La6Rh4Co13 (Im-3m)

The starting structure is that of La6Pd13Zn4 (Im-3m), with Pd replaced by Co, and Zn replaced by Rh.

Method
VASP relaxed the atoms and the lattice in PBE, with PBE PAW potentials (Co, Rh_pv, La), a 520 eV cutoff, Gaussian smearing of 0.1 eV and 4×4×4 k-points along the computed cell's own vectors. The spins are collinear and spin–orbit coupling is left out, so no moment has an orbital part. An atom's moment is the part within a sphere round it, so the atoms' moments needn't add up to the cell's. In a test, such moments on V to Ni lay typically 0.2 to 0.4 μB from measured ordered moments. In a test, a search of spin orders like the one below ended with antiparallel spins for three in four known antiferromagnets, and with parallel ones for seven in eight ferromagnets.

Computing times, on virtual CPUs of a shared Intel Xeon server
Method | k-points | Work | Runs | Total CPU time
PBE (VASP) | 4×4×4 | 1 cell of 23 atoms, relaxed | 6 | 31 h
A total includes any relaxation, mostly from another method's geometry, and further runs for band edges, spin states, other properties or references, whose cells and meshes can differ.

The PBE formation energy is against the pure elements, each relaxed by the same method, and has no fitted corrections. In a test on known compounds, such values lay typically 0.05 eV per atom from measured enthalpies, and over 0.18 in one case of ten. It doesn't show whether the crystal is stable against other compounds.

Structure
The crystal is cubic (Im-3m). Its 23-atom cell in JSON:
{"lattice_angstrom": [[-4.5971, 4.5971, 4.5971], [4.5971, -4.5971, 4.5971], [4.5971, 4.5971, -4.5971]], "species": ["Co", "Co", "Co", "Co", "Co", "Co", "Co", "Co", "Co", "Co", "Co", "Co", "Co", "Rh", "Rh", "Rh", "Rh", "La", "La", "La", "La", "La", "La"], "fractional": [[0.3376, 0.3376, 0.6753], [0.6624, 0.0, 0.3376], [0.0, 0.6624, 0.3376], [0.6624, 0.3376, 0.0], [0.3376, 0.6753, 0.3376], [0.0, 0.3376, 0.6624], [0.3376, 0.6624, 0.0], [0.3376, 0.0, 0.6624], [0.6753, 0.3376, 0.3376], [0.6624, 0.6624, 0.3247], [0.6624, 0.3247, 0.6624], [0.3247, 0.6624, 0.6624], [0.0, 0.0, 0.0], [0.0, 0.0, 0.5], [0.0, 0.5, 0.0], [0.5, 0.0, 0.0], [0.5, 0.5, 0.5], [0.7124, 0.7124, 0.0], [0.2876, 0.0, 0.2876], [0.0, 0.2876, 0.2876], [0.2876, 0.2876, 0.0], [0.7124, 0.0, 0.7124], [0.0, 0.7124, 0.7124]]}

Spin moments in μB, in the same order of atoms:
PBE: 1.47 1.47 1.47 1.47 1.47 1.47 1.47 1.47 1.47 1.47 1.47 1.47 −0.06 0.56 0.56 0.56 0.56 −0.15 −0.15 −0.15 −0.15 −0.15 −0.15

Results
Property | Method and value
Net spin moment of the 23-atom cell | PBE gives 17.68 μB
Formation energy | PBE gives −0.048 eV/atom
Volume | PBE gives 16.90 Å³ per atom

In PBE the state given has parallel spins, and no gap or one of under 0.1 eV. Its spins started with sizes of 2.5 μB on Co. The crystal was first relaxed from a start with parallel spins, and two other patterns of signs were then tried at that geometry. The first state is the one given. The nearest other had antiparallel spins that cancel, and lay 92 meV per atom of Co above it. An order that wasn't tried may lie lower. The relaxation kept the symmetry of the atoms and their starting spins. Any distortions of under 0.02 Å were then averaged out.